Relaxed structures: InAlBSb3

The Al and In atoms of InAlBSb3 were arranged in different patterns on the sites that they share. All patterns used one cell of 12 atoms with 4 of these sites, and the atoms and the lattice relaxed.

InAlBSb3 (P1), Cm order with 71% unlike pairs, relaxed in PBEsol (VASP):
12
Lattice="7.0014 -2.0748 -0.0504 4.4168 2.0753 5.4455 -2.585 -4.1503 5.4959" pbc="T T T"
B 7.007 -2.075 -0.022
In 3.841 0.001 1.849
Sb 1.037 0 2.062
Al 0.549 -2.075 3.622
Al 7.551 0 3.572
Sb 5.008 -4.15 4.406
Sb 5.008 0 4.407
B 4.422 -2.075 5.474
Sb 2.162 -2.074 5.742
Sb 9.164 0.001 5.692
In 8.258 -2.074 7.295
Sb 5.454 -2.075 7.507

InAlBSb3 (P1), Cm order with 71% unlike pairs, relaxed in LDA (CP2K):
12
Lattice="6.9342 -2.0596 -0.0478 4.3759 2.0597 5.3902 -2.5584 -4.1192 5.4379" pbc="T T T"
B 6.939 -2.06 -0.015
In 3.803 0 1.827
Sb 1.025 0 2.051
Al 7.482 0 3.534
Al 0.548 -2.06 3.582
Sb 4.968 -4.119 4.357
Sb 4.968 0 4.357
B 4.381 -2.06 5.423
Sb 9.073 0 5.633
Sb 2.139 -2.059 5.681
In 8.179 -2.059 7.217
Sb 5.401 -2.06 7.441

InAlBSb3 (Cc), relaxed in LDA (CP2K):
{"group": "Cc", "cell": {"a": 7.279, "b": 12.519, "c": 7.284, "beta": 111.13}, "sites": [["Al", "4a", 0.2552, 0.41, 0.0007], ["B", "4a", 0.256, 0.2547, 0.4957], ["In", "4a", 0.2541, 0.0851, 0.9924], ["Sb", "4a", 0.3508, 0.4055, 0.3828], ["Sb", "4a", 0.3754, 0.1096, 0.3928], ["Sb", "4a", 0.405, 0.2555, 0.8472]]}

InAlBSb3 (Cm), Cm order with 57% unlike pairs, relaxed in PBEsol (VASP):
{"group": "Cm", "cell": {"a": 7.358, "b": 12.649, "c": 7.352, "beta": 111.28}, "sites": [["Al", "4b", 0.4997, 0.1601, 0.9946], ["B", "2a", 0.0047, 0, 0.9975], ["B", "2a", 0.0063, 0.5, 0.4935], ["In", "4b", 0.0102, 0.1645, 0.4987], ["Sb", "2a", 0.1485, 0.5, 0.8454], ["Sb", "2a", 0.161, 0, 0.346], ["Sb", "4b", 0.1112, 0.3563, 0.377], ["Sb", "4b", 0.1151, 0.1518, 0.9002]]}

InAlBSb3 (Cm), Cm order with 57% unlike pairs, relaxed in LDA (CP2K):
{"group": "Cm", "cell": {"a": 7.289, "b": 12.533, "c": 7.283, "beta": 111.12}, "sites": [["Al", "4b", 0.0029, 0.3397, 0.0049], ["B", "2a", 0.4966, 0, 0.5071], ["B", "2a", 0.497, 0.5, 0.0023], ["In", "4b", 0.4933, 0.3354, 0.5013], ["Sb", "2a", 0.3421, 0.5, 0.6534], ["Sb", "2a", 0.3549, 0, 0.1538], ["Sb", "4b", 0.3867, 0.3478, 0.1], ["Sb", "4b", 0.3918, 0.1439, 0.6238]]}
